Relaxed structures: Sc2HfTaC4

One point defect at a time was put into Sc2HfTaC4: Sc vacancy (site 1 of 2); Sc-on-Hf antisite. The perfect cell has 32 atoms. Its lattice was held, and the atoms relaxed.

Sc2HfTaC4 (P2/m), relaxed in r2SCAN (VASP):
{"group": "P2/m", "cell": {"a": 5.626, "b": 3.243, "c": 5.654, "beta": 109.31}, "sites": [["C", "2m", 0.2528, 0, 0.7377], ["C", "2n", 0.2606, 0.5, 0.2642], ["Hf", "1f", 0, 0.5, 0.5], ["Sc", "1a", 0, 0, 0], ["Sc", "1e", 0.5, 0.5, 0], ["Ta", "1g", 0.5, 0, 0.5]]}

Sc2HfTaC4 (P2/m), relaxed in PBEsol (VASP):
{"group": "P2/m", "cell": {"a": 5.579, "b": 3.216, "c": 5.605, "beta": 109.32}, "sites": [["C", "2m", 0.2533, 0, 0.7396], ["C", "2n", 0.2598, 0.5, 0.2623], ["Hf", "1f", 0, 0.5, 0.5], ["Sc", "1a", 0, 0, 0], ["Sc", "1e", 0.5, 0.5, 0], ["Ta", "1g", 0.5, 0, 0.5]]}

A neutral Sc vacancy (site 1 of 2) in Sc2HfTaC4 (P2/m), 32-atom cell, relaxed in r2SCAN (VASP):
{"group": "C2/m", "cell": {"a": 11.251, "b": 12.973, "c": 6.525, "beta": 125.14}, "sites": [["C", "4i", 0.2302, 0.5, 0.7241], ["C", "4i", 0.24, 0, 0.7353], ["C", "8j", 0.0015, 0.3748, 0.2625], ["C", "8j", 0.0026, 0.1296, 0.2762], ["C", "8j", 0.2448, 0.252, 0.74], ["Hf", "8j", 0.2471, 0.1242, 0.4961], ["Sc", "2b", 0, 0.5, 0], ["Sc", "4g", 0, 0.2479, 0], ["Sc", "8j", 0.2464, 0.1236, 0.9988], ["Ta", "2c", 0, 0, 0.5], ["Ta", "2d", 0, 0.5, 0.5], ["Ta", "4h", 0, 0.2511, 0.5]]}

A neutral Sc vacancy (site 1 of 2) in Sc2HfTaC4 (P2/m), 32-atom cell, relaxed in PBEsol (VASP):
{"group": "C2/m", "cell": {"a": 11.159, "b": 12.863, "c": 6.469, "beta": 125.15}, "sites": [["C", "4i", 0.2318, 0.5, 0.7273], ["C", "4i", 0.2412, 0, 0.7378], ["C", "8j", 0.0011, 0.3746, 0.261], ["C", "8j", 0.0018, 0.1288, 0.2729], ["C", "8j", 0.2451, 0.2518, 0.7415], ["Hf", "8j", 0.2474, 0.1242, 0.4964], ["Sc", "2b", 0, 0.5, 0], ["Sc", "4g", 0, 0.248, 0], ["Sc", "8j", 0.2469, 0.1237, 0.9989], ["Ta", "2c", 0, 0, 0.5], ["Ta", "2d", 0, 0.5, 0.5], ["Ta", "4h", 0, 0.2512, 0.5]]}

A neutral Sc-on-Hf antisite in Sc2HfTaC4 (P2/m), 32-atom cell, relaxed in r2SCAN (VASP):
{"group": "C2/m", "cell": {"a": 11.251, "b": 12.973, "c": 6.525, "beta": 125.14}, "sites": [["C", "4i", 0.2487, 0, 0.7371], ["C", "4i", 0.2494, 0, 0.2644], ["C", "8j", 0.0066, 0.1247, 0.2626], ["C", "8j", 0.0094, 0.3729, 0.2609], ["C", "8j", 0.2477, 0.2509, 0.7356], ["Hf", "2c", 0, 0, 0.5], ["Hf", "4h", 0, 0.2504, 0.5], ["Sc", "2a", 0, 0, 0], ["Sc", "2b", 0, 0.5, 0], ["Sc", "2d", 0, 0.5, 0.5], ["Sc", "4g", 0, 0.2494, 0], ["Sc", "8j", 0.2493, 0.3752, 0.9989], ["Ta", "8j", 0.248, 0.3756, 0.4995]]}

A neutral Sc-on-Hf antisite in Sc2HfTaC4 (P2/m), 32-atom cell, relaxed in PBEsol (VASP):
{"group": "C2/m", "cell": {"a": 11.159, "b": 12.863, "c": 6.469, "beta": 125.15}, "sites": [["C", "4i", 0.2491, 0, 0.7387], ["C", "4i", 0.2495, 0, 0.2627], ["C", "8j", 0.0063, 0.1248, 0.2607], ["C", "8j", 0.0082, 0.3734, 0.2594], ["C", "8j", 0.2483, 0.2506, 0.7375], ["Hf", "2c", 0, 0, 0.5], ["Hf", "4h", 0, 0.2505, 0.5], ["Sc", "2a", 0, 0, 0], ["Sc", "2b", 0, 0.5, 0], ["Sc", "2d", 0, 0.5, 0.5], ["Sc", "4g", 0, 0.2495, 0], ["Sc", "8j", 0.2494, 0.3752, 0.999], ["Ta", "8j", 0.2485, 0.3755, 0.4995]]}
